Relaxed structures: WMo

Biaxial strain was applied to WMo in the (001) plane. Positive strain is tensile. The atoms and the rest of the lattice relaxed, so that the only stress is the imposed one.

WMo (Pm-3m), -0.75% biaxial strain in the (001) plane, relaxed in PBE (Quantum ESPRESSO):
{"group": "P4/mmm", "cell": {"a": 3.145, "c": 3.187}, "sites": [["Mo", "1a", 0, 0, 0], ["W", "1d", 0.5, 0.5, 0.5]]}

WMo (Pm-3m), +0.75% biaxial strain in the (001) plane, relaxed in PBE (Quantum ESPRESSO):
{"group": "P4/mmm", "cell": {"a": 3.193, "c": 3.152}, "sites": [["Mo", "1a", 0, 0, 0], ["W", "1d", 0.5, 0.5, 0.5]]}

WMo (Pm-3m), +1.5% biaxial strain in the (001) plane, relaxed in PBE (Quantum ESPRESSO):
{"group": "P4/mmm", "cell": {"a": 3.217, "c": 3.137}, "sites": [["Mo", "1a", 0, 0, 0], ["W", "1d", 0.5, 0.5, 0.5]]}

WMo (Pm-3m), +1.5% biaxial strain in the (001) plane, other dimensions held, relaxed in PBE (Quantum ESPRESSO):
{"group": "P4/mmm", "cell": {"a": 3.217, "c": 3.169}, "sites": [["Mo", "1a", 0, 0, 0], ["W", "1d", 0.5, 0.5, 0.5]]}
